Relaxed structures from a DFT study of Bi on Si's site in SiO2 (P3221)

They can include metastable forms and reference structures, such as a clean host or a free molecule. Learned potentials proposed many of the starting structures, and made any amorphous part.

A periodic cell (BiO48Si23, charge +1), relaxed in r2SCAN:
72
Lattice="-4.9196 -8.521 0 -9.8392 0 0 0 0 -10.8317" pbc="T T T"
Si -3.607 -6.244 -10.816
Si -6.096 -1.973 -10.812
O -11.947 -5.978 -10.263
O -9.519 -1.901 -10.31
O -6.977 -5.978 -10.215
O -4.638 -1.726 -10.178
O -9.433 -6.671 -9.705
O -2.163 -2.522 -9.7
O -4.526 -6.731 -9.563
O -7.079 -2.497 -9.612
Si -10.918 -6.509 -9.146
Si -8.607 -2.479 -9.126
Si -6.026 -6.46 -8.992
Si -3.607 -2.236 -9.042
O -11.344 -8.053 -8.73
O -9.156 -3.864 -8.512
O -6.539 -7.849 -8.357
O -4.137 -3.603 -8.363
O -3.505 -1.112 -7.891
O -10.969 -5.585 -7.817
O -6.021 -5.318 -7.835
O -8.811 -1.486 -7.812
Bi -12.562 -8.515 -7.217
Si -10.036 -4.38 -7.238
Si -5.119 -4.139 -7.207
Si -2.556 0 -7.221
O -8.423 -7.405 -6.553
O -13.735 -7.018 -6.631
O -10.943 -3.204 -6.609
O -6.059 -2.937 -6.632
O -9.059 -4.916 -6.077
O -1.623 -0.674 -6.084
O -4.239 -4.647 -5.926
O -6.427 -0.47 -5.703
Si -10.947 -2.064 -5.451
Si -8.527 -6.283 -5.401
Si -3.688 -6.033 -5.313
Si -6.004 -2.018 -5.301
O -9.448 -1.794 -4.878
O -11.998 -6.023 -4.83
O -7.082 -6 -4.741
O -4.516 -1.864 -4.747
O -9.557 -6.797 -4.265
O -7.03 -2.551 -4.182
O -2.059 -2.549 -4.23
O -4.598 -6.613 -4.13
Si -11.015 -6.547 -3.629
Si -8.528 -2.28 -3.627
Si -3.513 -2.325 -3.558
Si -6.1 -6.474 -3.55
O -11.582 -7.905 -2.978
O -6.554 -7.906 -2.976
O -9.106 -3.656 -3.036
O -4.085 -3.689 -2.908
O -10.934 -5.442 -2.458
O -8.516 -1.147 -2.474
O -6.079 -5.363 -2.379
O -3.487 -1.168 -2.433
Si -10.008 -4.275 -1.848
Si -5.089 -4.246 -1.76
Si -7.592 0 -1.806
Si -2.568 0 -1.808
O -8.404 -7.348 -1.19
O -10.996 -3.157 -1.23
O -6.014 -3.077 -1.153
O -13.437 -7.373 -1.14
O -9.006 -4.833 -0.699
O -4.189 -4.868 -0.571
O -6.665 -0.615 -0.631
O -1.642 -0.617 -0.635
Si -8.431 -6.2 -0.056
Si -1.181 -2.046 -0.059

A periodic cell (BiO48Si23, charge -1), relaxed in r2SCAN:
72
Lattice="-4.9196 -8.521 0 -9.8392 0 0 0 0 -10.8317" pbc="T T T"
Si -13.334 -6.215 -10.829
Si -6.143 -1.966 -10.739
O -11.801 -6.026 -10.345
O -6.851 -5.944 -10.239
O -9.501 -1.936 -10.235
O -4.637 -1.735 -10.211
O -2.178 -2.544 -9.754
O -9.258 -6.663 -9.699
O -7.104 -2.534 -9.566
O -4.414 -6.573 -9.525
Si -10.795 -6.714 -9.23
Si -3.597 -2.19 -9.073
O -11.176 -8.221 -8.959
Si -5.931 -6.367 -8.968
Si -8.626 -2.536 -8.997
O -9.186 -4.006 -8.587
O -6.417 -7.779 -8.355
O -4.095 -3.515 -8.308
O -3.442 -0.985 -8.029
O -10.923 -5.769 -7.875
O -5.985 -5.212 -7.838
O -8.806 -1.68 -7.669
Bi -12.828 -8.285 -7.412
Si -7.374 -8.5 -7.264
Si -10.049 -4.522 -7.307
Si -5.086 -4.05 -7.146
O -10.994 -3.379 -6.65
O -6.049 -2.87 -6.623
O -8.266 -7.41 -6.503
O -4.39 -7.104 -6.193
O -1.613 -0.815 -6.187
O -9.047 -4.974 -6.115
O -4.207 -4.548 -5.877
O -6.647 -0.399 -5.808
Si -11.006 -2.208 -5.524
Si -8.51 -6.298 -5.374
Si -6.106 -1.827 -5.371
Si -3.827 -5.998 -5.222
O -9.567 -1.944 -4.851
O -12.072 -6.009 -4.847
O -4.613 -1.696 -4.752
O -7.13 -5.95 -4.607
O -9.608 -6.83 -4.314
O -2.204 -2.632 -4.341
O -7.055 -2.483 -4.216
O -4.566 -6.253 -3.804
Si -11.073 -6.551 -3.69
Si -8.55 -2.292 -3.656
Si -3.617 -2.283 -3.637
Si -6.116 -6.374 -3.421
O -11.635 -7.877 -2.967
O -6.459 -7.882 -2.961
O -9.023 -3.688 -3.011
O -4.25 -3.579 -2.914
O -10.911 -5.439 -2.517
O -8.592 -1.125 -2.522
O -3.408 -1.149 -2.496
O -6.219 -5.322 -2.2
Si -9.957 -4.321 -1.865
Si -7.64 -0.018 -1.821
Si -2.481 -0.025 -1.829
Si -5.125 -4.223 -1.713
O -8.289 -7.371 -1.18
O -10.924 -3.201 -1.221
O -13.462 -7.417 -1.078
O -6.05 -3.121 -1.027
O -8.95 -4.888 -0.738
O -4.069 -4.863 -0.66
O -6.698 -0.683 -0.701
O -1.56 -0.67 -0.675
Si -8.309 -6.2 -0.064
Si -10.961 -2.091 -0.052

A periodic cell (BiO48Si23, charge -3), relaxed in r2SCAN:
72
Lattice="-4.9196 -8.521 0 -9.8392 0 0 0 0 -10.8317" pbc="T T T"
Si -13.371 -6.197 -10.818
Si -6.225 -2.02 -10.677
O -9.55 -2.171 -10.429
O -11.837 -6.039 -10.338
O -6.889 -5.911 -10.254
O -4.694 -1.802 -10.217
O -2.252 -2.665 -9.863
O -9.298 -6.591 -9.713
O -4.448 -6.423 -9.505
O -7.166 -2.523 -9.47
Si -10.832 -6.732 -9.214
Si -3.62 -2.236 -9.1
O -11.124 -8.253 -8.964
Si -5.964 -6.309 -8.972
Si -8.736 -2.424 -9.036
O -9.174 -3.889 -8.478
O -6.4 -7.742 -8.381
O -4.136 -3.475 -8.226
O -3.374 -0.962 -8.165
O -9.081 -1.3 -7.993
O -10.898 -5.741 -7.89
O -6.059 -5.181 -7.831
Si -7.35 -8.503 -7.319
Si -10.038 -4.522 -7.269
Bi -12.526 -8.436 -7.11
Si -5.134 -4.067 -7.063
O -8.248 -7.404 -6.575
O -11.009 -3.409 -6.604
O -6.076 -2.952 -6.443
O -1.693 -0.861 -6.208
O -9.03 -5.004 -6.099
O -4.179 -4.807 -5.987
O -4.343 -7.504 -5.826
Si -11.046 -2.218 -5.508
Si -8.397 -6.313 -5.397
Si -6.174 -1.492 -5.435
Si -3.763 -6.176 -5.191
O -11.096 -8.33 -5.015
O -12.012 -6.056 -4.89
O -9.601 -1.937 -4.872
O -4.574 -1.731 -4.936
O -6.943 -5.963 -4.763
O -2.227 -2.628 -4.31
O -9.32 -6.836 -4.21
O -7.063 -2.196 -4.189
Si -10.976 -6.949 -3.933
O -4.479 -6.146 -3.711
Si -8.568 -2.199 -3.66
Si -3.693 -2.234 -3.723
Si -6.048 -6.353 -3.47
O -6.448 -7.842 -2.978
O -8.976 -3.622 -3.027
O -4.373 -3.455 -2.911
O -10.801 -5.578 -2.791
O -11.608 -7.837 -2.694
O -3.491 -1.052 -2.623
O -8.727 -1.04 -2.52
O -6.278 -5.298 -2.261
Si -9.978 -4.457 -2.058
Si -2.487 -0.043 -1.896
Si -5.18 -4.214 -1.739
Si -7.727 -0.023 -1.743
O -11.025 -3.406 -1.356
O -8.247 -7.448 -1.113
O -13.581 -7.468 -0.962
O -8.973 -4.959 -0.871
O -6.127 -3.208 -0.935
O -4.07 -4.876 -0.753
O -1.6 -0.854 -0.823
O -6.86 -0.789 -0.628
Si -11.028 -2.287 -0.201
Si -8.339 -6.202 -0.092

A periodic cell (BiO48Si23, charge -2, atomic moments summing to 0.7 μB), relaxed in r2SCAN:
72
Lattice="-4.9196 -8.521 0 -9.8392 0 0 0 0 -10.8317" pbc="T T T"
Si -13.4 -6.217 -10.761
Si -6.11 -1.987 -10.732
O -9.438 -2.829 -10.578
O -11.879 -6.093 -10.258
O -6.968 -5.643 -10.215
O -4.599 -1.786 -10.215
O -2.183 -2.781 -9.885
O -9.329 -6.44 -9.689
O -4.541 -6.324 -9.485
O -7.071 -2.473 -9.53
Si -8.671 -2.48 -9.189
Si -10.821 -6.611 -9.102
Si -3.502 -2.234 -9.124
Si -6.04 -6.086 -8.935
O -11.022 -8.124 -8.694
O -9.26 -1.097 -8.696
O -6.529 -7.505 -8.373
O -8.924 -3.723 -8.177
O -4.059 -3.417 -8.191
O -3.197 -0.975 -8.2
O -10.895 -5.495 -7.894
O -6.103 -4.92 -7.804
Bi -12.856 -8.462 -7.34
Si -7.337 -8.409 -7.328
Si -9.983 -4.388 -7.16
Si -5.133 -3.845 -7.056
O -8.363 -7.421 -6.587
O -10.936 -3.233 -6.541
O -5.931 -2.536 -6.499
O -4.57 -7.08 -6.41
O -1.62 -0.687 -6.171
O -9.134 -5.024 -5.937
O -4.334 -4.531 -5.821
Si -10.989 -2.045 -5.451
Si -8.54 -6.405 -5.354
Si -3.938 -6.067 -5.377
O -6.41 -0.008 -5.264
Si -6.032 -1.57 -5.157
O -12.176 -6.202 -5.123
O -9.542 -1.745 -4.797
O -7.132 -6.1 -4.617
O -4.534 -1.61 -4.556
O -9.538 -7.063 -4.296
O -2.141 -2.512 -4.257
O -7.064 -2.354 -4.155
Si -11.17 -6.979 -4.062
O -4.586 -6.407 -3.913
Si -8.578 -2.265 -3.599
Si -3.55 -2.28 -3.502
Si -6.107 -6.469 -3.426
O -9.101 -3.709 -3.136
O -11.014 -5.599 -3.025
O -11.758 -7.942 -2.881
O -4.232 -3.619 -2.93
O -6.46 -7.935 -2.846
O -8.642 -1.216 -2.359
O -6.176 -5.358 -2.251
O -3.353 -1.245 -2.275
Si -10.09 -4.613 -2.207
Si -5.111 -4.252 -1.731
Si -2.309 -0.189 -1.655
Si -7.709 -0.052 -1.712
O -11.129 -3.608 -1.438
O -9.044 -5.326 -1.186
O -6.034 -3.137 -1.038
O -13.557 -7.487 -0.936
O -1.266 -1.028 -0.762
O -7.999 -7.66 -0.736
O -4.034 -4.887 -0.715
O -6.697 -0.676 -0.618
Si -10.938 -2.55 -0.238
Si -8.327 -6.227 -0.07

A periodic cell (BiO48Si23, atomic moments summing to 0.8 μB), relaxed in r2SCAN:
72
Lattice="-4.9196 -8.521 0 -9.8392 0 0 0 0 -10.8317" pbc="T T T"
Si -13.42 -6.22 -10.81
Si -6.137 -1.989 -10.792
O -11.904 -5.978 -10.293
O -9.509 -1.969 -10.33
O -6.973 -5.943 -10.189
O -4.669 -1.732 -10.178
O -9.407 -6.721 -9.71
O -2.186 -2.535 -9.748
O -7.107 -2.548 -9.608
O -4.514 -6.633 -9.546
Si -10.913 -6.609 -9.174
Si -8.643 -2.545 -9.098
Si -3.609 -2.214 -9.061
Si -6.006 -6.381 -8.956
O -11.389 -8.115 -8.834
O -9.186 -3.983 -8.583
O -6.494 -7.774 -8.311
O -4.116 -3.552 -8.32
O -3.459 -1.052 -7.963
O -10.964 -5.69 -7.825
O -6.032 -5.214 -7.825
O -8.906 -1.621 -7.796
Si -10.039 -4.468 -7.282
Bi -12.671 -8.511 -7.218
Si -5.121 -4.053 -7.161
Si -2.503 0 -7.222
O -4.016 -6.9 -6.637
O -10.952 -3.306 -6.621
O -6.052 -2.838 -6.618
O -8.374 -7.463 -6.483
O -9.035 -4.966 -6.121
O -1.579 -0.75 -6.132
O -4.264 -4.534 -5.858
O -6.466 -0.408 -5.615
Si -10.926 -2.143 -5.488
Si -8.527 -6.305 -5.382
Si -3.73 -5.974 -5.341
Si -5.996 -1.916 -5.272
O -9.436 -1.888 -4.895
O -12.029 -5.984 -4.843
O -7.106 -5.985 -4.691
O -4.489 -1.81 -4.736
O -9.588 -6.788 -4.266
O -2.053 -2.585 -4.256
O -4.589 -6.545 -4.103
O -6.988 -2.54 -4.149
Si -11.057 -6.531 -3.654
Si -8.502 -2.298 -3.631
Si -3.495 -2.318 -3.577
Si -6.087 -6.449 -3.529
O -11.619 -7.865 -2.951
O -6.506 -7.898 -2.967
O -9.05 -3.673 -3.005
O -4.098 -3.656 -2.906
O -10.951 -5.416 -2.491
O -8.553 -1.126 -2.512
O -3.421 -1.171 -2.441
O -6.076 -5.355 -2.346
Si -10.001 -4.289 -1.857
Si -12.55 -8.519 -1.806
Si -5.08 -4.231 -1.754
Si -2.516 -0.001 -1.806
O -10.992 -3.163 -1.26
O -8.343 -7.352 -1.178
O -13.47 -7.389 -1.101
O -6.027 -3.096 -1.13
O -9.024 -4.871 -0.704
O -6.704 -0.654 -0.657
O -4.136 -4.845 -0.599
O -1.592 -0.624 -0.639
Si -11.005 -2.07 -0.076
Si -8.415 -6.209 -0.038

A periodic cell (BiO48Si23, atomic moments summing to 0.9 μB), relaxed in r2SCAN:
72
Lattice="-4.9196 -8.521 0 -9.8392 0 0 0 0 -10.8317" pbc="T T T"
Si -3.633 -6.238 -10.797
Si -6.135 -1.97 -10.782
O -9.525 -2.178 -10.521
O -11.979 -6.013 -10.231
O -7.085 -5.924 -10.156
O -4.673 -1.705 -10.151
O -9.509 -6.768 -9.683
O -2.204 -2.563 -9.738
O -4.621 -6.669 -9.593
O -7.122 -2.5 -9.597
Si -8.69 -2.519 -9.189
Si -10.998 -6.617 -9.089
Si -6.086 -6.407 -8.967
Si -3.626 -2.241 -9.041
O -11.509 -8.081 -8.657
O -9.11 -3.924 -8.503
O -6.576 -7.803 -8.334
O -4.18 -3.586 -8.346
O -9.157 -1.373 -8.146
O -3.455 -1.136 -7.887
O -10.978 -5.609 -7.813
O -6.067 -5.269 -7.806
Si -10.021 -4.432 -7.255
Si -5.151 -4.103 -7.166
Si -2.526 -0.023 -7.2
Bi -7.795 -0.183 -7.099
O -13.753 -6.958 -6.71
O -10.921 -3.253 -6.608
O -6.076 -2.896 -6.576
O -8.402 -7.472 -6.485
O -9.056 -4.969 -6.077
O -1.567 -0.708 -6.086
O -4.256 -4.597 -5.895
O -6.306 -0.424 -5.586
Si -10.902 -2.108 -5.464
Si -8.535 -6.322 -5.373
Si -3.715 -6.037 -5.393
Si -5.945 -1.964 -5.236
O -12.023 -6.043 -4.872
O -9.382 -1.873 -4.913
O -7.107 -6.007 -4.696
O -4.426 -1.908 -4.745
O -9.574 -6.823 -4.245
O -4.599 -6.612 -4.169
O -1.986 -2.566 -4.209
O -6.968 -2.539 -4.111
Si -11.059 -6.574 -3.673
Si -8.491 -2.302 -3.607
Si -6.074 -6.461 -3.542
Si -3.445 -2.339 -3.547
O -11.619 -7.9 -2.957
O -9.088 -3.657 -2.979
O -6.511 -7.883 -2.929
O -4.049 -3.671 -2.874
O -10.988 -5.44 -2.535
O -8.562 -1.127 -2.497
O -6.041 -5.341 -2.382
O -3.436 -1.159 -2.446
Si -10.075 -4.306 -1.871
Si -12.557 -8.517 -1.798
Si -7.455 -8.518 -1.786
Si -5.067 -4.224 -1.743
O -11.145 -3.219 -1.322
O -13.482 -7.374 -1.124
O -8.384 -7.376 -1.141
O -6.012 -3.079 -1.121
O -9.141 -4.912 -0.694
O -4.156 -4.844 -0.57
O -1.619 -0.66 -0.633
O -6.712 -0.633 -0.638
Si -11.071 -2.138 -0.126
Si -8.52 -6.234 -0.005

A periodic cell (BiO48Si23, charge -1), relaxed in r2SCAN:
72
Lattice="-4.9196 -8.521 0 -9.8392 0 0 0 0 -10.8317" pbc="T T T"
Si -8.511 -6.301 -10.828
Si -3.591 -6.197 -10.815
Si -10.925 -1.992 -10.823
O -11.961 -6.005 -10.195
O -4.744 -1.843 -10.221
O -7.142 -5.953 -10.053
O -9.538 -1.817 -10.027
O -9.578 -6.982 -9.836
O -7.173 -2.8 -9.836
O -2.225 -2.503 -9.813
O -4.638 -6.527 -9.627
Si -11.032 -6.812 -9.113
Si -3.636 -2.196 -9.107
Si -8.581 -2.726 -9.039
Si -6.055 -6.253 -8.905
O -9.319 -4.165 -8.796
O -11.698 -8.22 -8.749
O -4.015 -3.505 -8.255
O -6.455 -7.634 -8.174
O -3.482 -0.919 -8.137
O -10.826 -5.906 -7.782
O -6.025 -5.065 -7.806
O -8.448 -2.166 -7.578
Si -10.006 -4.585 -7.376
Bi -13.221 -8.509 -7.285
Si -7.442 -8.512 -7.256
Si -5.091 -3.921 -7.115
O -13.339 -6.356 -6.899
O -10.952 -3.454 -6.679
O -5.923 -2.609 -6.71
O -8.375 -7.58 -6.353
O -1.522 -0.873 -6.359
O -8.928 -4.998 -6.236
O -6.823 -0.29 -5.782
O -4.405 -4.352 -5.699
Si -10.992 -2.248 -5.599
Si -8.559 -6.308 -5.382
Si -3.668 -5.79 -5.445
Si -6.151 -1.688 -5.394
O -9.592 -1.968 -4.854
O -4.704 -1.506 -4.656
O -7.169 -5.998 -4.639
O -12.118 -5.695 -4.62
O -4.64 -6.704 -4.482
O -2.265 -2.524 -4.468
O -9.69 -6.681 -4.301
O -7.074 -2.493 -4.305
Si -6.011 -6.531 -3.661
Si -8.54 -2.304 -3.677
Si -3.627 -2.191 -3.676
Si -11.113 -6.417 -3.594
O -6.425 -7.958 -3.033
O -8.977 -3.692 -2.973
O -4.113 -3.581 -3.02
O -11.653 -7.795 -2.949
O -8.567 -1.107 -2.571
O -5.855 -5.476 -2.455
O -10.922 -5.382 -2.368
O -3.354 -1.165 -2.447
Si -5 -4.251 -1.863
Si -9.923 -4.268 -1.796
Si -7.644 0 -1.829
Si -2.432 0.001 -1.832
O -6.018 -3.16 -1.276
O -8.251 -7.336 -1.218
O -10.792 -3.059 -1.189
O -13.466 -7.405 -1.076
O -9.007 -4.916 -0.651
O -4.032 -4.815 -0.696
O -6.721 -0.734 -0.725
O -1.51 -0.573 -0.632
Si -6.184 -2.104 -0.064

A periodic cell (BiO48Si23, charge -1), relaxed in r2SCAN:
72
Lattice="-4.9196 -8.521 0 -9.8392 0 0 0 0 -10.8317" pbc="T T T"
Si -8.608 -6.306 -10.785
Si -3.658 -6.237 -10.792
Si -6.148 -2.037 -10.824
O -9.499 -2.12 -10.462
O -12.027 -6.067 -10.174
O -4.689 -1.761 -10.188
O -7.227 -5.964 -10.023
O -9.643 -6.989 -9.756
O -2.207 -2.567 -9.786
O -7.116 -2.665 -9.696
O -4.725 -6.557 -9.635
Si -8.654 -2.63 -9.17
Si -3.615 -2.224 -9.072
Si -11.097 -6.79 -9.041
Si -6.123 -6.298 -8.886
O -9.156 -4.099 -8.654
O -11.736 -8.17 -8.557
O -4.126 -3.524 -8.276
O -6.469 -7.696 -8.162
O -8.99 -1.692 -7.961
O -3.414 -1.032 -8.013
O -10.901 -5.767 -7.794
O -6.108 -5.104 -7.786
Si -10.001 -4.523 -7.332
Si -2.506 -0.013 -7.18
Si -5.177 -3.951 -7.116
O -3.705 -6.344 -6.956
Bi -13.11 -8.503 -6.921
O -10.932 -3.362 -6.669
O -6.083 -2.692 -6.646
O -8.41 -7.54 -6.402
O -9.006 -4.983 -6.139
O -1.55 -0.796 -6.138
O -4.419 -4.33 -5.711
O -6.469 -0.292 -5.625
Si -3.726 -5.784 -5.474
Si -10.915 -2.215 -5.528
Si -8.581 -6.326 -5.364
Si -6.009 -1.771 -5.291
O -9.443 -1.995 -4.884
O -12.102 -5.826 -4.769
O -4.495 -1.71 -4.732
O -7.18 -6.009 -4.642
O -4.652 -6.649 -4.423
O -9.673 -6.763 -4.269
O -2.07 -2.608 -4.313
O -6.97 -2.488 -4.16
Si -11.14 -6.5 -3.659
Si -6.038 -6.488 -3.619
Si -8.482 -2.337 -3.616
Si -3.49 -2.275 -3.62
O -6.438 -7.9 -2.949
O -11.7 -7.832 -2.947
O -8.997 -3.704 -2.922
O -4.05 -3.617 -2.936
O -10.986 -5.423 -2.472
O -8.579 -1.141 -2.519
O -3.371 -1.144 -2.468
O -5.92 -5.394 -2.444
Si -7.402 -8.502 -1.8
Si -10.04 -4.306 -1.834
Si -5.012 -4.23 -1.805
Si -7.67 -0.01 -1.797
O -11.066 -3.155 -1.341
O -8.329 -7.35 -1.168
O -5.996 -3.119 -1.189
O -13.523 -7.426 -1.073
O -6.718 -0.687 -0.675
O -9.187 -4.95 -0.621
O -4.073 -4.837 -0.646
O -1.588 -0.626 -0.619
Si -11.023 -2.105 -0.117

A periodic cell (BiO48Si23, charge -3), relaxed in r2SCAN:
72
Lattice="-4.9196 -8.521 0 -9.8392 0 0 0 0 -10.8317" pbc="T T T"
Si -8.361 -6.301 -10.814
Si -13.369 -6.234 -10.824
Si -6.122 -2.052 -10.785
Si -10.96 -1.96 -10.75
O -6.883 -6.241 -10.28
O -11.89 -5.916 -10.244
O -4.712 -1.887 -10.039
O -9.618 -1.624 -9.945
O -7.269 -2.506 -9.792
O -9.456 -6.766 -9.714
O -4.54 -6.71 -9.697
O -2.225 -2.522 -9.734
Si -10.952 -6.618 -9.097
Si -8.628 -2.482 -8.926
Si -3.626 -2.379 -8.938
Si -5.938 -6.321 -8.839
O -9.336 -3.958 -8.763
O -11.575 -8.006 -8.658
O -6.664 -7.778 -8.392
O -6.323 -4.764 -8.409
O -3.951 -3.777 -8.265
O -3.473 -1.19 -7.85
O -10.913 -5.65 -7.782
O -8.555 -1.964 -7.452
O -5 -6.203 -7.335
Si -9.974 -4.411 -7.341
Si -5.088 -4.464 -7.22
Si -2.536 -0.027 -7.249
Bi -13.133 -8.149 -7.13
O -10.885 -3.309 -6.573
O -5.909 -3.128 -6.612
O -8.401 -7.528 -6.429
O -8.897 -4.943 -6.245
O -1.496 -0.716 -6.2
O -6.635 -0.556 -5.924
O -4.089 -4.593 -5.807
Si -10.916 -2.109 -5.495
Si -6.075 -1.978 -5.511
Si -8.466 -6.266 -5.437
Si -13.289 -6.042 -5.385
O -7.023 -6.01 -4.77
O -4.616 -1.716 -4.789
O -9.517 -1.838 -4.739
O -11.978 -5.653 -4.434
O -4.517 -6.73 -4.26
O -9.509 -6.603 -4.255
O -7.009 -2.599 -4.285
O -2.137 -2.484 -4.333
Si -3.596 -2.242 -3.69
Si -5.971 -6.498 -3.644
Si -8.433 -2.291 -3.636
Si -10.923 -6.4 -3.505
O -6.504 -7.878 -2.981
O -11.415 -7.838 -2.957
O -8.957 -3.645 -2.926
O -4.095 -3.578 -2.945
O -5.949 -5.38 -2.474
O -8.35 -1.127 -2.503
O -3.465 -1.117 -2.52
O -10.727 -5.442 -2.217
Si -12.342 -8.511 -1.822
Si -7.469 -8.505 -1.843
Si -5.02 -4.245 -1.812
Si -9.792 -4.252 -1.684
O -8.434 -7.378 -1.218
O -13.271 -7.386 -1.143
O -5.986 -3.154 -1.137
O -10.699 -3.092 -1.045
O -4.036 -4.874 -0.707
O -6.477 -0.658 -0.7
O -1.639 -0.642 -0.687
O -8.778 -4.858 -0.605

A periodic cell (BiO48Si23, charge -1), relaxed in r2SCAN:
72
Lattice="-4.9196 -8.521 0 -9.8392 0 0 0 0 -10.8317" pbc="T T T"
Si -3.619 -6.268 -10.815
Si -6.093 -2.047 -10.802
O -9.491 -1.866 -10.253
O -11.981 -5.992 -10.234
O -7.12 -6.021 -10.135
O -4.651 -1.875 -10.11
O -9.576 -6.9 -9.761
O -2.148 -2.542 -9.779
O -7.115 -2.655 -9.722
O -4.63 -6.684 -9.627
Si -11.045 -6.693 -9.097
Si -8.589 -2.549 -9.083
Si -3.554 -2.327 -9.008
Si -6.068 -6.353 -8.946
O -9.203 -3.998 -8.66
O -11.696 -8.08 -8.64
O -6.469 -7.753 -8.233
O -3.887 -3.688 -8.238
O -3.399 -1.115 -7.956
O -6.064 -5.133 -7.896
O -10.917 -5.7 -7.813
O -8.683 -1.721 -7.737
Si -9.999 -4.468 -7.326
Si -2.504 -0.026 -7.207
Si -4.891 -4.265 -7.066
Bi -13.046 -8.358 -7.015
O -3.965 -5.942 -6.892
O -5.854 -2.918 -6.72
O -10.895 -3.306 -6.626
O -8.42 -7.516 -6.486
O -8.975 -4.966 -6.175
O -1.525 -0.737 -6.129
O -6.528 -0.491 -5.835
Si -10.903 -2.15 -5.49
Si -8.508 -6.309 -5.427
O -4.257 -4.175 -5.445
Si -5.973 -1.94 -5.443
Si -3.676 -5.678 -5.316
O -11.991 -5.951 -4.84
O -7.057 -6.043 -4.779
O -9.445 -1.897 -4.835
O -4.554 -1.647 -4.689
O -9.546 -6.718 -4.261
O -4.545 -6.62 -4.295
O -6.962 -2.612 -4.302
O -2.081 -2.562 -4.305
Si -11.017 -6.485 -3.651
Si -8.408 -2.339 -3.663
Si -6.013 -6.473 -3.631
Si -3.523 -2.262 -3.631
O -6.443 -7.877 -2.971
O -8.948 -3.699 -2.973
O -11.536 -7.828 -2.937
O -4.005 -3.604 -2.872
O -10.95 -5.345 -2.509
O -5.977 -5.341 -2.488
O -8.385 -1.174 -2.528
O -3.37 -1.141 -2.464
Si -7.405 -8.495 -1.823
Si -9.964 -4.26 -1.848
Si -5.031 -4.228 -1.807
Si -7.52 -0.018 -1.8
O -10.888 -3.07 -1.278
O -8.362 -7.346 -1.223
O -5.994 -3.101 -1.196
O -13.411 -7.438 -1.114
O -9.1 -4.919 -0.655
O -4.157 -4.9 -0.635
O -6.583 -0.657 -0.645
O -1.577 -0.573 -0.628
Si -10.956 -2.011 -0.059
Si -8.543 -6.29 -0.007

A periodic cell (BiO48Si23, charge -2, atomic moments summing to 0.6 μB), relaxed in r2SCAN:
72
Lattice="-4.9196 -8.521 0 -9.8392 0 0 0 0 -10.8317" pbc="T T T"
Si -13.439 -6.255 -10.809
Si -6.151 -2.054 -10.789
Si -10.923 -1.957 -10.81
O -11.962 -6.001 -10.226
O -7.091 -6.017 -10.176
O -4.72 -1.879 -10.081
O -9.566 -1.734 -9.983
O -7.207 -2.665 -9.756
O -2.218 -2.518 -9.825
O -9.547 -6.855 -9.73
O -4.644 -6.659 -9.656
Si -11.035 -6.719 -9.072
Si -6.069 -6.338 -8.957
Si -3.596 -2.324 -9.007
Si -8.601 -2.574 -8.942
O -9.296 -4.046 -8.739
O -11.616 -8.116 -8.639
O -6.527 -7.728 -8.259
O -3.873 -3.695 -8.244
O -3.426 -1.102 -7.968
O -6.09 -5.114 -7.92
O -10.946 -5.716 -7.79
O -8.522 -2.037 -7.462
Si -10.02 -4.479 -7.346
Si -2.523 -0.023 -7.218
Bi -13.188 -8.389 -7.125
Si -4.867 -4.309 -7.066
O -3.995 -5.958 -6.986
O -5.793 -2.952 -6.73
O -10.923 -3.33 -6.634
O -8.405 -7.53 -6.435
O -8.967 -4.97 -6.213
O -1.521 -0.761 -6.181
O -6.497 -0.479 -5.972
O -4.247 -4.299 -5.456
Si -10.921 -2.168 -5.509
Si -5.98 -1.9 -5.526
Si -8.501 -6.286 -5.422
Si -3.654 -5.833 -5.388
O -7.049 -6.008 -4.778
O -11.967 -5.889 -4.817
O -9.497 -1.9 -4.81
O -4.567 -1.657 -4.713
O -6.97 -2.566 -4.365
O -4.552 -6.656 -4.276
O -2.109 -2.563 -4.33
O -9.524 -6.658 -4.232
Si -8.396 -2.301 -3.699
Si -3.549 -2.27 -3.655
Si -6.01 -6.464 -3.632
Si -11.005 -6.422 -3.64
O -6.484 -7.861 -2.981
O -8.892 -3.662 -2.97
O -11.497 -7.766 -2.902
O -4.039 -3.592 -2.877
O -8.369 -1.124 -2.572
O -5.977 -5.354 -2.463
O -10.93 -5.264 -2.504
O -3.354 -1.165 -2.47
Si -12.429 -8.507 -1.813
Si -7.406 -8.509 -1.822
Si -9.9 -4.221 -1.84
Si -5.035 -4.227 -1.797
O -8.385 -7.397 -1.189
O -6.01 -3.117 -1.173
O -10.731 -3.008 -1.19
O -13.408 -7.419 -1.118
O -9.035 -4.936 -0.693
O -6.603 -0.665 -0.658
O -4.117 -4.881 -0.647
O -1.539 -0.553 -0.638
Si -8.526 -6.297 -0.004
